Zr2MoO6 (C2/m)

The starting structure is a calculated one from the Alexandria database (agm002230539).

The geometry is from r2SCAN (VASP, 520 eV cutoff) under symmetry constraints. Values from PBEsol (VASP) and the machine-learned potential MACE-MPA-0+D3(BJ) follow a separate relaxation.

Computing times, on virtual CPUs of a shared AMD EPYC server
Method | k-points | One run
r2SCAN (VASP) | 7×6×7 | not given
PBEsol (VASP) | 7×6×7 | not given
r2SCAN+rVV10 (VASP) | 7×6×7 | not given
MS0 (VASP) | 7×6×7 | not given
HSE06 (VASP) | 4×3×4 | not given
MACE-MPA-0+D3(BJ) | n/a | under 1 s on 1 CPU
PBEsol+DMFT (w2dynamics) | 10×8×10 | 14 min on 8 CPUs
One run is the wall time to compute the 9-atom cell from scratch, at fixed geometry with those k-points, plus any analysis of its bands, orbitals and charges, which differs between methods. DMFT's k-points and times are for primitive cells, which can have fewer atoms, and one run covers its bands and all the iterations of its loop.

r2SCAN often misses the gap of magnetic compounds like this one. Optical values are for the mean permittivity over polarisations, from direct transitions, broadened by 0.1 eV or more, and lack excitons, local fields and phonons. They have a k-mesh of their own (10×8×10), which can leave them a few per cent off. In tests on transparent crystals, the index at 589 nm was typically 11% too high in PBEsol and 6% too high in r2SCAN. Where d or f shells are partly filled, semilocal DFT can put their empty levels several eV too low, or make an insulator a metal, and the spectrum is then far off. In tests on known crystals, the index and extinction at 193 nm were typically 0.1 off, and at times 0.6. The spins were started parallel, and another order may lie lower.

Formation energy (eV/atom): r2SCAN gives −3.138, PBEsol gives −2.917
Spin moment per atom (μB): r2SCAN gives 0.22, PBEsol gives 0.22
Volume per atom (Å³): r2SCAN gives 11.32, PBEsol gives 11.13, MACE-MPA-0+D3(BJ) gives 11.72
Reflectance at 589 nm (%): r2SCAN gives 18.4, PBEsol gives 20.6
Refractive index at 589 nm: r2SCAN gives 2.49, PBEsol gives 2.60
Extinction coefficient at 193 nm: r2SCAN gives 0.96, PBEsol gives 1.00
Bulk modulus (GPa): MACE-MPA-0+D3(BJ) gives 200

It has no band gap in r2SCAN. Dynamical mean-field theory (PBEsol+DMFT in w2dynamics; U = 3.7 eV and J = 0.53 eV on Mo d; a static U of 8 eV on O p) describes the paramagnet at 600 K. Such results depend on U and J, and some true Mott insulators stay metals. The paramagnet is a bad metal, in which d electrons of Mo scatter too strongly to form quasiparticles, so it has no mass enhancement. It has unscreened d moments of up to 1.7 μB.

At 0 K, MACE-MPA-0+D3(BJ) finds no imaginary vibration in a supercell of 72 atoms.

The crystal is monoclinic (C2/m). Its primitive cell in POSCAR format:
Zr2MoO6
1.0
3.3259 -0.0067 0.0247
0.0081 4.0839 0.007
1.6111 1.9812 7.5136
O Zr Mo
6 2 1
Direct
0.1038 0.7916 0.7925
0.8962 0.2084 0.2075
0.2682 0.7562 0.4637
0.7318 0.2438 0.5363
0.4429 0.7347 0.1143
0.5571 0.2653 0.8857
0.3285 0.3305 0.343
0.6715 0.6695 0.657
0 0 0

Zr has 7 O at 2.09 to 2.29 Å; Mo has 6 O at 2.01 to 2.06 Å.